Relaxed structures: Ta2Nb5VN8

Hydrostatic pressure was applied to Ta2Nb5VN8. The atoms and the lattice relaxed at each pressure.

Ta2Nb5VN8 (P3m1), unstable to distortion according to a learned potential, relaxed in PBE:
{"group": "P3m1", "cell": {"a": 3.161, "c": 23.833}, "sites": [["N", "1b", "1/3", "2/3", 0.0915], ["N", "1b", "1/3", "2/3", 0.3448], ["N", "1b", "1/3", "2/3", 0.5804], ["N", "1b", "1/3", "2/3", 0.8367], ["N", "1c", "2/3", "1/3", 0.2173], ["N", "1c", "2/3", "1/3", 0.475], ["N", "1c", "2/3", "1/3", 0.7081], ["N", "1c", "2/3", "1/3", 0.9621], ["Nb", "1b", "1/3", "2/3", 0.0076], ["Nb", "1b", "1/3", "2/3", 0.2625], ["Nb", "1b", "1/3", "2/3", 0.7524], ["Nb", "1c", "2/3", "1/3", 0.3897], ["Nb", "1c", "2/3", "1/3", 0.6254], ["Ta", "1c", "2/3", "1/3", 0.1346], ["Ta", "1c", "2/3", "1/3", 0.8796], ["V", "1b", "1/3", "2/3", 0.5023]]}

Ta2Nb5VN8 (P3m1), at 3 GPa, relaxed in r2SCAN:
{"group": "P3m1", "cell": {"a": 3.131, "c": 23.74}, "sites": [["N", "1b", "1/3", "2/3", 0.0914], ["N", "1b", "1/3", "2/3", 0.3444], ["N", "1b", "1/3", "2/3", 0.5798], ["N", "1b", "1/3", "2/3", 0.8367], ["N", "1c", "2/3", "1/3", 0.217], ["N", "1c", "2/3", "1/3", 0.4759], ["N", "1c", "2/3", "1/3", 0.7077], ["N", "1c", "2/3", "1/3", 0.9616], ["Nb", "1b", "1/3", "2/3", 0.008], ["Nb", "1b", "1/3", "2/3", 0.2627], ["Nb", "1b", "1/3", "2/3", 0.7528], ["Nb", "1c", "2/3", "1/3", 0.3904], ["Nb", "1c", "2/3", "1/3", 0.6253], ["Ta", "1c", "2/3", "1/3", 0.1347], ["Ta", "1c", "2/3", "1/3", 0.8796], ["V", "1b", "1/3", "2/3", 0.502]]}

Ta2Nb5VN8 (P3m1), at 3 GPa, relaxed in PBE:
{"group": "P3m1", "cell": {"a": 3.142, "c": 23.799}, "sites": [["N", "1b", "1/3", "2/3", 0.0913], ["N", "1b", "1/3", "2/3", 0.3448], ["N", "1b", "1/3", "2/3", 0.5802], ["N", "1b", "1/3", "2/3", 0.8365], ["N", "1c", "2/3", "1/3", 0.2174], ["N", "1c", "2/3", "1/3", 0.475], ["N", "1c", "2/3", "1/3", 0.708], ["N", "1c", "2/3", "1/3", 0.9621], ["Nb", "1b", "1/3", "2/3", 0.0077], ["Nb", "1b", "1/3", "2/3", 0.2626], ["Nb", "1b", "1/3", "2/3", 0.7525], ["Nb", "1c", "2/3", "1/3", 0.3899], ["Nb", "1c", "2/3", "1/3", 0.6254], ["Ta", "1c", "2/3", "1/3", 0.1347], ["Ta", "1c", "2/3", "1/3", 0.8797], ["V", "1b", "1/3", "2/3", 0.5023]]}

Ta2Nb5VN8 (P3m1), at 6 GPa, relaxed in r2SCAN:
{"group": "P3m1", "cell": {"a": 3.114, "c": 23.712}, "sites": [["N", "1b", "1/3", "2/3", 0.0912], ["N", "1b", "1/3", "2/3", 0.3444], ["N", "1b", "1/3", "2/3", 0.5796], ["N", "1b", "1/3", "2/3", 0.8365], ["N", "1c", "2/3", "1/3", 0.2171], ["N", "1c", "2/3", "1/3", 0.4758], ["N", "1c", "2/3", "1/3", 0.7076], ["N", "1c", "2/3", "1/3", 0.9616], ["Nb", "1b", "1/3", "2/3", 0.008], ["Nb", "1b", "1/3", "2/3", 0.2628], ["Nb", "1b", "1/3", "2/3", 0.7528], ["Nb", "1c", "2/3", "1/3", 0.3905], ["Nb", "1c", "2/3", "1/3", 0.6254], ["Ta", "1c", "2/3", "1/3", 0.1349], ["Ta", "1c", "2/3", "1/3", 0.8797], ["V", "1b", "1/3", "2/3", 0.5021]]}

Ta2Nb5VN8 (P3m1), at 6 GPa, relaxed in PBE:
{"group": "P3m1", "cell": {"a": 3.125, "c": 23.77}, "sites": [["N", "1b", "1/3", "2/3", 0.0911], ["N", "1b", "1/3", "2/3", 0.3448], ["N", "1b", "1/3", "2/3", 0.5801], ["N", "1b", "1/3", "2/3", 0.8363], ["N", "1c", "2/3", "1/3", 0.2174], ["N", "1c", "2/3", "1/3", 0.4749], ["N", "1c", "2/3", "1/3", 0.7079], ["N", "1c", "2/3", "1/3", 0.9621], ["Nb", "1b", "1/3", "2/3", 0.0077], ["Nb", "1b", "1/3", "2/3", 0.2627], ["Nb", "1b", "1/3", "2/3", 0.7525], ["Nb", "1c", "2/3", "1/3", 0.39], ["Nb", "1c", "2/3", "1/3", 0.6255], ["Ta", "1c", "2/3", "1/3", 0.1349], ["Ta", "1c", "2/3", "1/3", 0.8798], ["V", "1b", "1/3", "2/3", 0.5024]]}

Ta2Nb5VN8 (P3m1), at 9 GPa, relaxed in r2SCAN:
{"group": "P3m1", "cell": {"a": 3.098, "c": 23.687}, "sites": [["N", "1b", "1/3", "2/3", 0.091], ["N", "1b", "1/3", "2/3", 0.3444], ["N", "1b", "1/3", "2/3", 0.5795], ["N", "1b", "1/3", "2/3", 0.8362], ["N", "1c", "2/3", "1/3", 0.2171], ["N", "1c", "2/3", "1/3", 0.4757], ["N", "1c", "2/3", "1/3", 0.7075], ["N", "1c", "2/3", "1/3", 0.9617], ["Nb", "1b", "1/3", "2/3", 0.0081], ["Nb", "1b", "1/3", "2/3", 0.2629], ["Nb", "1b", "1/3", "2/3", 0.7528], ["Nb", "1c", "2/3", "1/3", 0.3906], ["Nb", "1c", "2/3", "1/3", 0.6254], ["Ta", "1c", "2/3", "1/3", 0.135], ["Ta", "1c", "2/3", "1/3", 0.8799], ["V", "1b", "1/3", "2/3", 0.5022]]}

Ta2Nb5VN8 (P3m1), at 9 GPa, relaxed in PBE:
{"group": "P3m1", "cell": {"a": 3.108, "c": 23.743}, "sites": [["N", "1b", "1/3", "2/3", 0.0909], ["N", "1b", "1/3", "2/3", 0.3447], ["N", "1b", "1/3", "2/3", 0.5799], ["N", "1b", "1/3", "2/3", 0.8361], ["N", "1c", "2/3", "1/3", 0.2174], ["N", "1c", "2/3", "1/3", 0.4749], ["N", "1c", "2/3", "1/3", 0.7078], ["N", "1c", "2/3", "1/3", 0.9621], ["Nb", "1b", "1/3", "2/3", 0.0078], ["Nb", "1b", "1/3", "2/3", 0.2629], ["Nb", "1b", "1/3", "2/3", 0.7526], ["Nb", "1c", "2/3", "1/3", 0.3901], ["Nb", "1c", "2/3", "1/3", 0.6255], ["Ta", "1c", "2/3", "1/3", 0.135], ["Ta", "1c", "2/3", "1/3", 0.8799], ["V", "1b", "1/3", "2/3", 0.5025]]}

Ta2Nb5VN8 (P3m1), at 12 GPa, relaxed in r2SCAN:
{"group": "P3m1", "cell": {"a": 3.083, "c": 23.664}, "sites": [["N", "1b", "1/3", "2/3", 0.0908], ["N", "1b", "1/3", "2/3", 0.3444], ["N", "1b", "1/3", "2/3", 0.5794], ["N", "1b", "1/3", "2/3", 0.836], ["N", "1c", "2/3", "1/3", 0.2171], ["N", "1c", "2/3", "1/3", 0.4756], ["N", "1c", "2/3", "1/3", 0.7075], ["N", "1c", "2/3", "1/3", 0.9617], ["Nb", "1b", "1/3", "2/3", 0.0081], ["Nb", "1b", "1/3", "2/3", 0.263], ["Nb", "1b", "1/3", "2/3", 0.7528], ["Nb", "1c", "2/3", "1/3", 0.3907], ["Nb", "1c", "2/3", "1/3", 0.6254], ["Ta", "1c", "2/3", "1/3", 0.1352], ["Ta", "1c", "2/3", "1/3", 0.88], ["V", "1b", "1/3", "2/3", 0.5023]]}

Ta2Nb5VN8 (P3m1), at 12 GPa, relaxed in PBE:
{"group": "P3m1", "cell": {"a": 3.092, "c": 23.718}, "sites": [["N", "1b", "1/3", "2/3", 0.0907], ["N", "1b", "1/3", "2/3", 0.3447], ["N", "1b", "1/3", "2/3", 0.5798], ["N", "1b", "1/3", "2/3", 0.8359], ["N", "1c", "2/3", "1/3", 0.2174], ["N", "1c", "2/3", "1/3", 0.4748], ["N", "1c", "2/3", "1/3", 0.7077], ["N", "1c", "2/3", "1/3", 0.9621], ["Nb", "1b", "1/3", "2/3", 0.0078], ["Nb", "1b", "1/3", "2/3", 0.263], ["Nb", "1b", "1/3", "2/3", 0.7526], ["Nb", "1c", "2/3", "1/3", 0.3902], ["Nb", "1c", "2/3", "1/3", 0.6255], ["Ta", "1c", "2/3", "1/3", 0.1352], ["Ta", "1c", "2/3", "1/3", 0.88], ["V", "1b", "1/3", "2/3", 0.5026]]}
